Relaxed structures: GeSi2N4

Biaxial strain was applied to GeSi2N4 in the (001) plane. Positive strain is tensile. The atoms and the rest of the lattice relaxed, so that the only stress is the imposed one.

GeSi2N4 (Imma), -1.6% biaxial strain in the (001) plane, relaxed in PBE (VASP):
{"group": "Imma", "cell": {"a": 5.532, "b": 5.552, "c": 8.06}, "sites": [["Ge", "4b", 0, 0, 0.5], ["N", "8h", 0, 0.015, 0.7487], ["N", "8i", 0.2465, 0.25, 0.5126], ["Si", "4d", 0.25, 0.25, 0.75], ["Si", "4e", 0, 0.25, 0.1225]]}

GeSi2N4 (Imma), -2.4% biaxial strain in the (001) plane, relaxed in PBE (VASP):
{"group": "Imma", "cell": {"a": 5.487, "b": 5.507, "c": 8.108}, "sites": [["Ge", "4b", 0, 0, 0.5], ["N", "8h", 0, 0.0143, 0.7482], ["N", "8i", 0.2475, 0.25, 0.5131], ["Si", "4d", 0.25, 0.25, 0.75], ["Si", "4e", 0, 0.25, 0.1227]]}

GeSi2N4 (Imma), -2.4% biaxial strain in the (001) plane, other dimensions held, relaxed in PBE (VASP):
{"group": "Imma", "cell": {"a": 5.487, "b": 5.507, "c": 7.967}, "sites": [["Ge", "4b", 0, 0, 0.5], ["N", "8h", 0, 0.0146, 0.7489], ["N", "8i", 0.2468, 0.25, 0.5125], ["Si", "4d", 0.25, 0.25, 0.75], ["Si", "4e", 0, 0.25, 0.1227]]}
